Relaxed structures: PdNi3Ge2Si2

In PdNi3Ge2Si2, every Ni atom was replaced by Co or Pt. Each began in the structure of PdNi3Ge2Si2, and the atoms and the lattice relaxed within its symmetry.

PdCo3Ge2Si2 (Pm), relaxed in PBE (VASP):
{"group": "Pm", "cell": {"a": 5.399, "b": 3.239, "c": 6.082, "beta": 90.42}, "sites": [["Co", "1a", 0.4952, 0, 0.3033], ["Co", "1b", 0.0063, 0.5, 0.7952], ["Co", "1b", 0.4821, 0.5, 0.7003], ["Ge", "1a", 0.6824, 0, 0.9183], ["Ge", "1b", 0.7948, 0.5, 0.4448], ["Pd", "1a", 0.0136, 0, 0.1929], ["Si", "1a", 0.1967, 0, 0.5823], ["Si", "1b", 0.329, 0.5, 0.0629]]}

PdPt3Ge2Si2 (Pm), held on the lattice of PdNi3Ge2Si2, relaxed in PBE (VASP):
{"group": "Pm", "cell": {"a": 5.574, "b": 3.323, "c": 5.921, "beta": 90.08}, "sites": [["Ge", "1a", 0.6799, 0, 0.9263], ["Ge", "1b", 0.8225, 0.5, 0.4252], ["Pd", "1a", 0.0207, 0, 0.1887], ["Pt", "1a", 0.4971, 0, 0.3087], ["Pt", "1b", 0.0015, 0.5, 0.8155], ["Pt", "1b", 0.4788, 0.5, 0.6866], ["Si", "1a", 0.1734, 0, 0.5749], ["Si", "1b", 0.3261, 0.5, 0.074]]}
